Crystal record: KCaHfNbO6 (F-43m)

This crystal was modelled from KCaZrNbO6 (F-43m) by replacing Zr by Hf.

We optimised the atoms and lattice with plane-wave PBEsol in Quantum ESPRESSO, keeping the symmetry. We then ran the hybrid PBE0@PBE (GPAW) and r2SCAN (VASP) on the result. For comparison we relaxed it with the machine-learned potential MACE-MPA-0.

Computing times, on virtual CPUs of a shared server
Method | k-points | One run
PBEsol (Quantum ESPRESSO) | 6×6×6 | 3.4 min on 2 CPUs
r2SCAN (VASP) | 6×6×6 | not given
PBE0@PBE (GPAW) | 3×3×3 | not given
MACE-MPA-0 | n/a | under 1 s on 1 CPU
One run is the wall time to compute the 10-atom cell from scratch, at fixed geometry with those k-points, plus any analysis of its bands, orbitals and charges, which differs between methods.

A machine-learned potential finds that this structure, once disturbed, distorts and gains at least 39 meV per atom.

Band gap (eV): PBEsol gives 2.50, PBE0@PBE gives 5.10, r2SCAN gives 2.97
Formation energy (eV/atom): PBEsol gives −2.971, MACE-MPA-0 gives −3.015
Volume per atom (Å³): PBEsol gives 13.02, MACE-MPA-0 gives 13.57
Harmonic-mean electron mass (m_e): PBEsol gives 0.481

In PBEsol the gap is direct.

At 0 K, MACE-MPA-0 finds it unstable, with imaginary vibration at the zone centre (down to 180i cm⁻¹).

Cubic, F-43m (No. 216), with a = 8.045 Å
O 24f (0, 0, 0.245)
K 4d (1/4, 1/4, 3/4)
Ca 4c (1/4, 1/4, 1/4)
Hf 4b (0, 0, 1/2)
Nb 4a (0, 0, 0)

Hf has 6 O at 2.05 Å; Nb has 6 O at 1.97 Å.